Crystal record: La4Zr2SiO12 (R-3)

La4Zr2SiO12 was derived from La4Ti3O12 (R-3) by replacing Ti by Zr, then replacing 33.3% of the Zr by Si in an ordered pattern.

Structure relaxed by r2SCAN in the program VASP. Also run on that structure: the hybrid HSE06@PBE (GPAW). Relaxed separately: PBEsol (VASP) and the machine-learned potential MACE-MPA-0.

Computing times, on virtual CPUs of a shared Intel Xeon server
Method | k-points | One run
r2SCAN (VASP) | 4×4×4 | not given
PBEsol (VASP) | 4×4×4 | not given
mBJ (VASP) | 4×4×4 | not given
HSE06@PBE (GPAW) | 3×3×3 | 18 min on 8 CPUs
MACE-MPA-0 | n/a | under 1 s on 1 CPU
One run is the wall time to compute the 19-atom cell from scratch, at fixed geometry with those k-points, plus any analysis of its bands, orbitals and charges, which differs between methods.

data_La4Zr2SiO12
_symmetry_space_group_name_H-M 'R-3'
_symmetry_Int_Tables_number 148
_cell_length_a 5.655
_cell_length_b 5.655
_cell_length_c 26.123
_cell_angle_alpha 90
_cell_angle_beta 90
_cell_angle_gamma 120
loop_
_atom_site_label
_atom_site_fract_x
_atom_site_fract_y
_atom_site_fract_z
O1 0.0793 0.3128 0.2109
O2 0.0933 0.3044 0.0387
Si1 0 0 0
Zr1 0 0 0.421
La1 0 0 0.1351
La2 0 0 0.2858

La has 6 O at 2.42 to 2.54 Å; Zr has 6 O at 2.00 to 2.21 Å; Si has 6 O at 1.83 Å.

At 0 K, MACE-MPA-0 finds no imaginary vibration in a supercell of 76 atoms.

Property | r2SCAN | HSE06@PBE | PBEsol | MACE-MPA-0
Band gap (eV) | 4.66 | 6.25 | 4.15 | n/a
Formation energy (eV/atom) | −3.656 | n/a | −3.444 | −3.438
Volume per atom (Å³) | 12.69 | n/a | 12.46 | 12.99
Bulk modulus (GPa) | n/a | n/a | n/a | 157
Harmonic-mean electron mass (m_e) | 2.474 | n/a | 2.314 | n/a

In r2SCAN the gap is nearly direct; the valence edge is mainly O p; the conduction edge is mainly Zr d and La d.